Relaxed structures: ZnRh2O4

In ZnRh2O4, a fraction x of the Zn atoms was replaced by Cu. Every composition used one cell of 14 atoms with 2 of these sites, and the atoms and the lattice relaxed.

ZnRh2O4 (Fd-3m), relaxed in PBEsol (VASP):
{"group": "Fd-3m", "origin": 2, "cell": {"a": 8.496}, "sites": [["O", "32e", 0.0107, 0.0107, 0.2393], ["Rh", "16c", 0, 0, 0], ["Zn", "8b", 0.125, 0.125, 0.625]]}
